Crystal record: V4CrMo3 (Fmmm)

V4CrMo3 was derived from VMo (Cmmm) by replacing 25% of the Mo by W in an ordered pattern, then replacing W by Cr.

We optimised the atoms and lattice with plane-wave r2SCAN in our DFT code, keeping the symmetry. For comparison we relaxed it with the hybrid HSE06 (our DFT code), PBEsol (our DFT code) and the machine-learned potential SevenNet-0.

Computing times, on virtual CPUs of a shared AMD EPYC server
Method | k-points | One run
r2SCAN (our DFT code) | 9×9×9 | 68 s on 1 CPU
PBEsol (our DFT code) | 9×9×9 | 56 s on 1 CPU
OFR2 (VASP) | 9×9×9 | not given
r2SCAN+rVV10 (our DFT code) | 9×9×9 | 46 s on 1 CPU
HSE06 (our DFT code) | 7×7×7 | 39 s on 6 CPUs
HISS (our DFT code) | 7×7×7 | 49 s on 6 CPUs
SevenNet-0 | n/a | under 1 s on 1 CPU
One run is the wall time to compute the 8-atom cell from scratch, at fixed geometry with those k-points, plus any analysis of its bands, orbitals and charges, which differs between methods.

The properties listed below are for a state with no moment on Cr. HSE06 tends to make a metal's bands too wide and its moments too large, so a GGA is often nearer to measurement. The density of states is a broadened average over interpolated bands, and can be 20% or more from the value at the Fermi level itself.

data_V4CrMo3
_symmetry_space_group_name_H-M 'Fmmm'
_symmetry_Int_Tables_number 69
_cell_length_a 6.059
_cell_length_b 8.374
_cell_length_c 8.747
_cell_angle_alpha 90
_cell_angle_beta 90
_cell_angle_gamma 90
loop_
_atom_site_label
_atom_site_fract_x
_atom_site_fract_y
_atom_site_fract_z
V1 0.25 0.25 0
V2 0 0.25 0.25
Cr1 0 0 0
Mo1 0.25 0 0.25
Mo2 0 0 0.5

Property | r2SCAN | HSE06 | PBEsol | SevenNet-0
Formation energy (eV/atom) | −0.038 | 0.054 | −0.070 | −0.044
Volume per atom (Å³) | 13.87 | 13.67 | 13.59 | 14.19
Bulk modulus (GPa) | n/a | n/a | 238 | n/a
Density of states at E_F (states/eV per atom) | 0.92 | 0.75 | 0.91 | n/a
Shear modulus (GPa) | n/a | n/a | 78 | n/a
Debye temperature from elasticity (K) | n/a | n/a | 430 | n/a
Highest phonon at Γ (cm⁻¹) | 309 | 315 | 315 | 263

It has no band gap in r2SCAN. It has none in HSE06 or HISS either.

At 0 K, r2SCAN finds no imaginary vibration at the zone centre, though HSE06 finds it unstable against strain.